Relaxed structures: NaFeO2

In NaFeO2, one Na atom in 8 was replaced by Ca, Zn or Pb. All runs used one cell of 32 atoms, in which the atoms and the lattice relaxed.

NaFeO2 (C2/m), spin-polarized, relaxed in PBE (VASP):
{"group": "C2/m", "cell": {"a": 5.374, "b": 3.013, "c": 5.664, "beta": 108.71}, "sites": [["Fe", "2d", 0, 0.5, 0.5], ["Na", "2a", 0, 0, 0], ["O", "4i", 0.2296, 0, 0.6995]]}

Ca substituting for Na in NaFeO2 (C2/m), 1 in 8, spin-polarized, relaxed in PBE (VASP):
{"group": "C2/m", "cell": {"a": 10.781, "b": 12.142, "c": 6.437, "beta": 123.68}, "sites": [["Ca", "2a", 0, 0, 0], ["Fe", "2c", 0, 0, 0.5], ["Fe", "2d", 0, 0.5, 0.5], ["Fe", "4h", 0, 0.2438, 0.5], ["Fe", "8j", 0.2439, 0.3743, 0.4945], ["Na", "2b", 0, 0.5, 0], ["Na", "4g", 0, 0.255, 0], ["Na", "8j", 0.2442, 0.3732, 0.9974], ["O", "4i", 0.2308, 0, 0.6925], ["O", "4i", 0.2426, 0.5, 0.7156], ["O", "8j", 0.0097, 0.1259, 0.284], ["O", "8j", 0.0182, 0.3786, 0.3036], ["O", "8j", 0.2316, 0.2486, 0.6973]]}

Zn substituting for Na in NaFeO2 (C2/m), 1 in 8, spin-polarized, relaxed in PBE (VASP):
{"group": "C2/m", "cell": {"a": 10.717, "b": 12.093, "c": 6.401, "beta": 124.17}, "sites": [["Fe", "2c", 0, 0, 0.5], ["Fe", "2d", 0, 0.5, 0.5], ["Fe", "4h", 0, 0.2434, 0.5], ["Fe", "8j", 0.2481, 0.3756, 0.4988], ["Na", "2b", 0, 0.5, 0], ["Na", "4g", 0, 0.2516, 0], ["Na", "8j", 0.2481, 0.3754, 0.9968], ["O", "4i", 0.2342, 0, 0.6981], ["O", "4i", 0.2354, 0, 0.2626], ["O", "8j", 0.01, 0.121, 0.2793], ["O", "8j", 0.0205, 0.3811, 0.3083], ["O", "8j", 0.2289, 0.247, 0.6956], ["Zn", "2a", 0, 0, 0]]}

Pb substituting for Na in NaFeO2 (C2/m), 1 in 8, spin-polarized, relaxed in PBE (VASP):
{"group": "C2/m", "cell": {"a": 10.814, "b": 12.188, "c": 6.528, "beta": 123.46}, "sites": [["Fe", "2c", 0, 0, 0.5], ["Fe", "2d", 0, 0.5, 0.5], ["Fe", "4h", 0, 0.2524, 0.5], ["Fe", "8j", 0.2431, 0.3727, 0.4867], ["Na", "2b", 0, 0.5, 0], ["Na", "4g", 0, 0.2541, 0], ["Na", "8j", 0.2451, 0.3724, 0.999], ["O", "4i", 0.2295, 0.5, 0.6949], ["O", "4i", 0.2307, 0, 0.6952], ["O", "8j", 0.014, 0.1294, 0.3001], ["O", "8j", 0.016, 0.3755, 0.2993], ["O", "8j", 0.2347, 0.2504, 0.6997], ["Pb", "2a", 0, 0, 0]]}
